Relaxed structures: Ni8AgCu4Sn3

In Ni8AgCu4Sn3, one Ni atom in 16 (next to 2 Ag, 4 Cu, 4 Ni and 2 Sn) was replaced by Mn, Co or Ga. All runs used one cell of 32 atoms, in which the atoms and the lattice relaxed.

Mn substituting for Ni (next to 2 Ag, 4 Cu, 4 Ni and 2 Sn) in Ni8AgCu4Sn3 (Pmmm), 1 in 16, spin-polarized, relaxed in r2SCAN:
{"group": "Fmm2", "cell": {"a": 7.688, "b": 15.378, "c": 13.985}, "sites": [["Ag", "8d", 0.2436, 0, 0.497], ["Cu", "8b", 0.25, 0.25, 0.2495], ["Cu", "8c", 0, 0.1216, 0.5007], ["Cu", "8c", 0, 0.1221, 0.9963], ["Cu", "8d", 0.2491, 0, 0.7525], ["Mn", "4a", 0, 0, 0.1211], ["Ni", "4a", 0, 0, 0.3696], ["Ni", "4a", 0, 0, 0.6277], ["Ni", "4a", 0, 0, 0.874], ["Ni", "8c", 0, 0.2488, 0.8774], ["Ni", "8c", 0, 0.2488, 0.1236], ["Ni", "16e", 0.2473, 0.1245, 0.126], ["Ni", "16e", 0.2481, 0.1267, 0.875], ["Sn", "8b", 0.25, 0.25, 0.0014], ["Sn", "8c", 0, 0.1252, 0.7491], ["Sn", "8c", 0, 0.1288, 0.2544]]}

Mn substituting for Ni (next to 2 Ag, 4 Cu, 4 Ni and 2 Sn) in Ni8AgCu4Sn3 (Pmmm), 1 in 16, spin-polarized, relaxed in PBEsol:
{"group": "Fmm2", "cell": {"a": 7.632, "b": 15.268, "c": 13.963}, "sites": [["Ag", "8d", 0.2455, 0, 0.4975], ["Cu", "8b", 0.25, 0.25, 0.2496], ["Cu", "8c", 0, 0.1213, 0.9976], ["Cu", "8c", 0, 0.1213, 0.5005], ["Cu", "8d", 0.2494, 0, 0.7517], ["Mn", "4a", 0, 0, 0.1225], ["Ni", "4a", 0, 0, 0.371], ["Ni", "4a", 0, 0, 0.627], ["Ni", "4a", 0, 0, 0.8738], ["Ni", "8c", 0, 0.249, 0.1237], ["Ni", "8c", 0, 0.2491, 0.8772], ["Ni", "16e", 0.2471, 0.1239, 0.1255], ["Ni", "16e", 0.2484, 0.1263, 0.8752], ["Sn", "8b", 0.25, 0.25, 0.0013], ["Sn", "8c", 0, 0.1252, 0.7491], ["Sn", "8c", 0, 0.1276, 0.2534]]}

Mn substituting for Ni (next to 2 Ag, 4 Cu, 4 Ni and 2 Sn) in Ni8AgCu4Sn3 (Pmmm), 1 in 16, spin-polarized, relaxed in r2SCAN+rVV10:
{"group": "Fmm2", "cell": {"a": 7.654, "b": 15.313, "c": 13.935}, "sites": [["Ag", "8d", 0.2438, 0, 0.4971], ["Cu", "8b", 0.25, 0.25, 0.2496], ["Cu", "8c", 0, 0.1216, 0.5006], ["Cu", "8c", 0, 0.1221, 0.9964], ["Cu", "8d", 0.2492, 0, 0.7524], ["Mn", "4a", 0, 0, 0.1211], ["Ni", "4a", 0, 0, 0.3699], ["Ni", "4a", 0, 0, 0.6275], ["Ni", "4a", 0, 0, 0.8742], ["Ni", "8c", 0, 0.2488, 0.8774], ["Ni", "8c", 0, 0.2489, 0.1236], ["Ni", "16e", 0.2474, 0.1244, 0.1259], ["Ni", "16e", 0.2482, 0.1266, 0.875], ["Sn", "8b", 0.25, 0.25, 0.0013], ["Sn", "8c", 0, 0.1252, 0.7491], ["Sn", "8c", 0, 0.1287, 0.2543]]}

Co substituting for Ni (next to 2 Ag, 4 Cu, 4 Ni and 2 Sn) in Ni8AgCu4Sn3 (Pmmm), 1 in 16, relaxed in r2SCAN:
{"group": "Fmm2", "cell": {"a": 7.683, "b": 15.326, "c": 13.852}, "sites": [["Ag", "8d", 0.2499, 0, 0.0002], ["Co", "4a", 0, 0, 0.8726], ["Cu", "8b", 0.25, 0.25, 0.25], ["Cu", "8c", 0, 0.1203, 0.9995], ["Cu", "8c", 0, 0.1205, 0.4999], ["Cu", "8d", 0.2497, 0, 0.2504], ["Ni", "4a", 0, 0, 0.1272], ["Ni", "4a", 0, 0, 0.3733], ["Ni", "4a", 0, 0, 0.6269], ["Ni", "8c", 0, 0.2496, 0.6236], ["Ni", "8c", 0, 0.25, 0.8764], ["Ni", "16e", 0.2498, 0.1251, 0.8747], ["Ni", "16e", 0.25, 0.1254, 0.1253], ["Sn", "8b", 0.25, 0.25, 0.4999], ["Sn", "8c", 0, 0.1247, 0.7503], ["Sn", "8c", 0, 0.1253, 0.25]]}

Co substituting for Ni (next to 2 Ag, 4 Cu, 4 Ni and 2 Sn) in Ni8AgCu4Sn3 (Pmmm), 1 in 16, relaxed in PBEsol:
{"group": "Fmm2", "cell": {"a": 7.632, "b": 15.225, "c": 13.874}, "sites": [["Ag", "8d", 0.2499, 0, 0.9999], ["Co", "4a", 0, 0, 0.1269], ["Cu", "8b", 0.25, 0.25, 0.25], ["Cu", "8c", 0, 0.1203, 0.0005], ["Cu", "8c", 0, 0.1205, 0.5001], ["Cu", "8d", 0.2496, 0, 0.7496], ["Ni", "4a", 0, 0, 0.3735], ["Ni", "4a", 0, 0, 0.6264], ["Ni", "4a", 0, 0, 0.8732], ["Ni", "8c", 0, 0.2496, 0.3763], ["Ni", "8c", 0, 0.2499, 0.1237], ["Ni", "16e", 0.2498, 0.1249, 0.1251], ["Ni", "16e", 0.25, 0.1252, 0.3749], ["Sn", "8b", 0.25, 0.25, 0.0001], ["Sn", "8c", 0, 0.1246, 0.2497], ["Sn", "8c", 0, 0.1252, 0.75]]}

Co substituting for Ni (next to 2 Ag, 4 Cu, 4 Ni and 2 Sn) in Ni8AgCu4Sn3 (Pmmm), 1 in 16, relaxed in r2SCAN+rVV10:
{"group": "Fmm2", "cell": {"a": 7.651, "b": 15.257, "c": 13.808}, "sites": [["Ag", "8d", 0.25, 0, 0.9998], ["Co", "4a", 0, 0, 0.1271], ["Cu", "8b", 0.25, 0.25, 0.25], ["Cu", "8c", 0, 0.1204, 0.0005], ["Cu", "8c", 0, 0.1206, 0.5001], ["Cu", "8d", 0.2497, 0, 0.7496], ["Ni", "4a", 0, 0, 0.3733], ["Ni", "4a", 0, 0, 0.6265], ["Ni", "4a", 0, 0, 0.873], ["Ni", "8c", 0, 0.2496, 0.3763], ["Ni", "8c", 0, 0.25, 0.1236], ["Ni", "16e", 0.2498, 0.125, 0.1253], ["Ni", "16e", 0.25, 0.1253, 0.8748], ["Sn", "8b", 0.25, 0.25, 0.0001], ["Sn", "8c", 0, 0.1247, 0.2498], ["Sn", "8c", 0, 0.1252, 0.75]]}

Ga substituting for Ni (next to 2 Ag, 4 Cu, 4 Ni and 2 Sn) in Ni8AgCu4Sn3 (Pmmm), 1 in 16, relaxed in r2SCAN:
{"group": "Fmm2", "cell": {"a": 7.633, "b": 15.289, "c": 14.177}, "sites": [["Ag", "8d", 0.244, 0, 0.5036], ["Cu", "8b", 0.25, 0.25, 0.2505], ["Cu", "8c", 0, 0.1219, 0.4988], ["Cu", "8c", 0, 0.1221, 0.0046], ["Cu", "8d", 0.2466, 0, 0.7476], ["Ga", "4a", 0, 0, 0.8843], ["Ni", "4a", 0, 0, 0.1282], ["Ni", "4a", 0, 0, 0.3725], ["Ni", "4a", 0, 0, 0.628], ["Ni", "8c", 0, 0.2474, 0.1217], ["Ni", "8c", 0, 0.2498, 0.3759], ["Ni", "16e", 0.2426, 0.1236, 0.8734], ["Ni", "16e", 0.2474, 0.1267, 0.1255], ["Sn", "8b", 0.25, 0.25, 0.4981], ["Sn", "8c", 0, 0.1247, 0.2517], ["Sn", "8c", 0, 0.1299, 0.7433]]}

Ga substituting for Ni (next to 2 Ag, 4 Cu, 4 Ni and 2 Sn) in Ni8AgCu4Sn3 (Pmmm), 1 in 16, relaxed in PBEsol:
{"group": "Fmm2", "cell": {"a": 7.576, "b": 15.175, "c": 14.217}, "sites": [["Ag", "8d", 0.2442, 0, 0.4966], ["Cu", "8b", 0.25, 0.25, 0.2495], ["Cu", "8c", 0, 0.1218, 0.5011], ["Cu", "8c", 0, 0.1222, 0.9954], ["Cu", "8d", 0.2467, 0, 0.2524], ["Ga", "4a", 0, 0, 0.1153], ["Ni", "4a", 0, 0, 0.3724], ["Ni", "4a", 0, 0, 0.6272], ["Ni", "4a", 0, 0, 0.8723], ["Ni", "8c", 0, 0.2475, 0.8781], ["Ni", "8c", 0, 0.2498, 0.6242], ["Ni", "16e", 0.2431, 0.1234, 0.1264], ["Ni", "16e", 0.2477, 0.1264, 0.8748], ["Sn", "8b", 0.25, 0.25, 0.0018], ["Sn", "8c", 0, 0.1247, 0.7485], ["Sn", "8c", 0, 0.1298, 0.2564]]}

Ga substituting for Ni (next to 2 Ag, 4 Cu, 4 Ni and 2 Sn) in Ni8AgCu4Sn3 (Pmmm), 1 in 16, relaxed in r2SCAN+rVV10:
{"group": "Fmm2", "cell": {"a": 7.599, "b": 15.222, "c": 14.132}, "sites": [["Ag", "8d", 0.2442, 0, 0.4965], ["Cu", "8b", 0.25, 0.25, 0.2495], ["Cu", "8c", 0, 0.122, 0.5011], ["Cu", "8c", 0, 0.1222, 0.9955], ["Cu", "8d", 0.2466, 0, 0.2523], ["Ga", "4a", 0, 0, 0.1159], ["Ni", "4a", 0, 0, 0.3722], ["Ni", "4a", 0, 0, 0.6273], ["Ni", "4a", 0, 0, 0.872], ["Ni", "8c", 0, 0.2475, 0.8782], ["Ni", "8c", 0, 0.2498, 0.6242], ["Ni", "16e", 0.2429, 0.1236, 0.1265], ["Ni", "16e", 0.2475, 0.1266, 0.8746], ["Sn", "8b", 0.25, 0.25, 0.0018], ["Sn", "8c", 0, 0.1247, 0.7484], ["Sn", "8c", 0, 0.1298, 0.2565]]}
